CaMgBiI (R-3m)

This crystal was modelled from CaMgSbI (R-3m) by replacing Sb by Bi.

Method
Structure relaxed by HSE06+D3 in the program VASP. Relaxed separately: r2SCAN+D3(BJ) (our DFT code) and the machine-learned potential PET-OMat-S+D3(BJ).

Computing times, on virtual CPUs of a shared AMD EPYC server
Method | k-points | One run
HSE06+D3 (VASP) | 3×3×3 | not given
r2SCAN+D3(BJ) (our DFT code) | 6×6×6 | 59 s on 1 CPU
r2SCAN+rVV10 (VASP) | 6×6×6 | not given
mBEEF (VASP) | 6×6×6 | not given
DD-RSH-CAM (VASP) | 3×3×3 | not given
PET-OMat-S+D3(BJ) | n/a | under 1 s on 1 CPU
One run is the wall time to compute the 8-atom cell from scratch, at fixed geometry with those k-points, plus any analysis of its bands, orbitals and charges, which differs between methods. One run of DD-RSH-CAM (VASP) leaves out the run for its permittivity. Semilocal runs correct the energies, forces and stresses of HSE06+D3 (VASP) for a coarse k-mesh, and a single run's time leaves them out.

Spin-orbit coupling is left out of the properties listed below, though the crystal holds Bi and I. The formation energy's elemental references include the I2 molecule. HSE06+D3 (VASP): In tests on layered crystals, this functional mostly had a layer's own lattice within 1%, but put the layers 2 to 3% too far apart. The HSE06+D3 k-mesh is coarse, which can put its gap about 0.1 eV off.

Structure
The crystal is trigonal (R-3m). Its primitive cell in JSON:
{"lattice_angstrom": [[4.6711, 0.0, 0.0], [-2.3356, -4.0453, 0.0], [0.0, 2.6969, -14.6737]], "species": ["Mg", "Mg", "Ca", "Ca", "Bi", "Bi", "I", "I"], "fractional": [[0.6887, 0.3774, 0.066], [0.3113, 0.6226, 0.934], [0.9119, 0.8239, 0.7358], [0.0881, 0.1761, 0.2642], [0.6217, 0.2433, 0.865], [0.3783, 0.7567, 0.135], [0.7925, 0.5849, 0.3774], [0.2075, 0.4151, 0.6226]]}

Stability
At 0 K, HSE06+D3 finds no imaginary vibration at the zone centre.

Properties
Band gap (eV): HSE06+D3 gives 1.93, r2SCAN+D3(BJ) gives 1.72
Formation energy (eV/atom): r2SCAN+D3(BJ) gives −1.222, PET-OMat-S+D3(BJ) gives −1.040
Volume per atom (Å³): HSE06+D3 gives 34.66, r2SCAN+D3(BJ) gives 34.06, PET-OMat-S+D3(BJ) gives 33.50
Bulk modulus (GPa): PET-OMat-S+D3(BJ) gives 23

In HSE06+D3 the gap is indirect; the valence edge is mainly Bi p. The hybrid DD-RSH-CAM in the program VASP disagrees on the band gap, giving 2.43 eV.